Relaxed structures: Li2Te

In Li2Te, every Li atom was replaced by Na, K or Rb. Each began in the structure of Li2Te, and the atoms and the lattice relaxed within its symmetry.

Li2Te (Fm-3m), relaxed in PBE+D3(BJ) (SIESTA):
{"group": "Fm-3m", "cell": {"a": 6.392}, "sites": [["Li", "8c", 0.25, 0.25, 0.25], ["Te", "4a", 0, 0, 0]]}

Na2Te (Fm-3m), relaxed in PBE+D3(BJ) (SIESTA):
{"group": "Fm-3m", "cell": {"a": 7.187}, "sites": [["Na", "8c", 0.25, 0.25, 0.25], ["Te", "4a", 0, 0, 0]]}

K2Te (Fm-3m), relaxed in PBEsol (VASP):
{"group": "Fm-3m", "cell": {"a": 8.099}, "sites": [["K", "8c", 0.25, 0.25, 0.25], ["Te", "4a", 0, 0, 0]]}

K2Te (Fm-3m), relaxed in r2SCAN (GPAW):
{"group": "Fm-3m", "cell": {"a": 8.152}, "sites": [["K", "8c", 0.25, 0.25, 0.25], ["Te", "4a", 0, 0, 0]]}

K2Te (Fm-3m), relaxed in PBE+D3(BJ) (SIESTA):
{"group": "Fm-3m", "cell": {"a": 8.084}, "sites": [["K", "8c", 0.25, 0.25, 0.25], ["Te", "4a", 0, 0, 0]]}

Rb2Te (Fm-3m), relaxed in PBE+D3(BJ) (SIESTA):
{"group": "Fm-3m", "cell": {"a": 8.445}, "sites": [["Rb", "8c", 0.25, 0.25, 0.25], ["Te", "4a", 0, 0, 0]]}
